Relaxed structures: PtRhNiAl3

The Pt and Rh atoms of PtRhNiAl3 were arranged in different patterns on the sites that they share. All patterns used one cell of 24 atoms with 8 of these sites, and the atoms and the lattice relaxed.

PtRhNiAl3 (I4/mmm), relaxed in r2SCAN+SOC:
{"group": "I4/mmm", "cell": {"a": 4.092, "c": 18.766}, "sites": [["Al", "4d", 0, 0.5, 0.25], ["Al", "8g", 0, 0.5, 0.0753], ["Ni", "2a", 0, 0, 0], ["Ni", "2b", 0, 0, 0.5], ["Pt", "4e", 0, 0, 0.1642], ["Rh", "4e", 0, 0, 0.3378]]}

PtRhNiAl3 (Cmmm), relaxed in r2SCAN:
{"group": "Cmmm", "cell": {"a": 5.798, "b": 18.291, "c": 2.97}, "sites": [["Al", "4f", 0.25, 0.25, 0.5], ["Al", "8q", 0.2449, 0.424, 0.5], ["Ni", "2a", 0, 0, 0], ["Ni", "2b", 0, 0.5, 0], ["Pt", "4i", 0, 0.1632, 0], ["Rh", "4i", 0, 0.335, 0]]}

PtRhNiAl3 (Cmmm), relaxed in PBEsol:
{"group": "Cmmm", "cell": {"a": 5.783, "b": 18.261, "c": 2.969}, "sites": [["Al", "4f", 0.25, 0.25, 0.5], ["Al", "8q", 0.2448, 0.4239, 0.5], ["Ni", "2a", 0, 0, 0], ["Ni", "2b", 0, 0.5, 0], ["Pt", "4i", 0, 0.1631, 0], ["Rh", "4i", 0, 0.335, 0]]}

PtRhNiAl3 (Pmmm), relaxed in r2SCAN:
{"group": "Pmmm", "cell": {"a": 2.938, "b": 5.782, "c": 9.269}, "sites": [["Al", "2p", 0.5, 0.255, 0.5], ["Al", "4v", 0.5, 0.2552, 0.1515], ["Ni", "1a", 0, 0, 0], ["Ni", "1e", 0, 0.5, 0], ["Pt", "2q", 0, 0, 0.3232], ["Rh", "2r", 0, 0.5, 0.3296]]}

PtRhNiAl3 (Pmmm), relaxed in PBEsol:
{"group": "Pmmm", "cell": {"a": 2.933, "b": 5.767, "c": 9.27}, "sites": [["Al", "2p", 0.5, 0.2556, 0.5], ["Al", "4v", 0.5, 0.255, 0.1516], ["Ni", "1a", 0, 0, 0], ["Ni", "1e", 0, 0.5, 0], ["Pt", "2q", 0, 0, 0.3238], ["Rh", "2r", 0, 0.5, 0.3291]]}

PtRhNiAl3 (P4mm), relaxed in r2SCAN:
{"group": "P4mm", "cell": {"a": 2.941, "c": 9.11}, "sites": [["Al", "1b", 0.5, 0.5, 0.1569], ["Al", "1b", 0.5, 0.5, 0.491], ["Al", "1b", 0.5, 0.5, 0.8515], ["Ni", "1a", 0, 0, 0.0044], ["Pt", "1a", 0, 0, 0.6694], ["Rh", "1a", 0, 0, 0.3267]]}

PtRhNiAl3 (P4mm), relaxed in r2SCAN+SOC:
{"group": "P4mm", "cell": {"a": 2.939, "c": 9.113}, "sites": [["Al", "1b", 0.5, 0.5, 0.1486], ["Al", "1b", 0.5, 0.5, 0.5087], ["Al", "1b", 0.5, 0.5, 0.8431], ["Ni", "1a", 0, 0, 0.9956], ["Pt", "1a", 0, 0, 0.3308], ["Rh", "1a", 0, 0, 0.6731]]}
